Relaxed structures: ScIrCoGe

Hydrostatic pressure was applied to ScIrCoGe. The atoms and the lattice relaxed at each pressure.

ScIrCoGe (F-43m), at 5 GPa, spin-polarized, relaxed in r2SCAN (VASP):
{"group": "F-43m", "cell": {"a": 6.08}, "sites": [["Co", "4c", 0.25, 0.25, 0.25], ["Ge", "4b", 0, 0, 0.5], ["Ir", "4d", 0.25, 0.25, 0.75], ["Sc", "4a", 0, 0, 0]]}

ScIrCoGe (F-43m), at 5 GPa, spin-polarized, relaxed in PBEsol (Quantum ESPRESSO):
{"group": "F-43m", "cell": {"a": 6.019}, "sites": [["Co", "4c", 0.25, 0.25, 0.25], ["Ge", "4b", 0, 0, 0.5], ["Ir", "4d", 0.25, 0.25, 0.75], ["Sc", "4a", 0, 0, 0]]}

ScIrCoGe (F-43m), at 10 GPa, spin-polarized, relaxed in r2SCAN (VASP):
{"group": "F-43m", "cell": {"a": 6.032}, "sites": [["Co", "4c", 0.25, 0.25, 0.25], ["Ge", "4b", 0, 0, 0.5], ["Ir", "4d", 0.25, 0.25, 0.75], ["Sc", "4a", 0, 0, 0]]}

ScIrCoGe (F-43m), at 10 GPa, spin-polarized, relaxed in PBEsol (Quantum ESPRESSO):
{"group": "F-43m", "cell": {"a": 5.975}, "sites": [["Co", "4c", 0.25, 0.25, 0.25], ["Ge", "4b", 0, 0, 0.5], ["Ir", "4d", 0.25, 0.25, 0.75], ["Sc", "4a", 0, 0, 0]]}

ScIrCoGe (F-43m), at 15 GPa, spin-polarized, relaxed in r2SCAN (VASP):
{"group": "F-43m", "cell": {"a": 5.989}, "sites": [["Co", "4c", 0.25, 0.25, 0.25], ["Ge", "4b", 0, 0, 0.5], ["Ir", "4d", 0.25, 0.25, 0.75], ["Sc", "4a", 0, 0, 0]]}

ScIrCoGe (F-43m), at 15 GPa, spin-polarized, relaxed in PBEsol (Quantum ESPRESSO):
{"group": "F-43m", "cell": {"a": 5.935}, "sites": [["Co", "4c", 0.25, 0.25, 0.25], ["Ge", "4b", 0, 0, 0.5], ["Ir", "4d", 0.25, 0.25, 0.75], ["Sc", "4a", 0, 0, 0]]}

ScIrCoGe (F-43m), at 20 GPa, spin-polarized, relaxed in r2SCAN (VASP):
{"group": "F-43m", "cell": {"a": 5.95}, "sites": [["Co", "4c", 0.25, 0.25, 0.25], ["Ge", "4b", 0, 0, 0.5], ["Ir", "4d", 0.25, 0.25, 0.75], ["Sc", "4a", 0, 0, 0]]}

ScIrCoGe (F-43m), at 20 GPa, spin-polarized, relaxed in PBEsol (Quantum ESPRESSO):
{"group": "F-43m", "cell": {"a": 5.898}, "sites": [["Co", "4c", 0.25, 0.25, 0.25], ["Ge", "4b", 0, 0, 0.5], ["Ir", "4d", 0.25, 0.25, 0.75], ["Sc", "4a", 0, 0, 0]]}
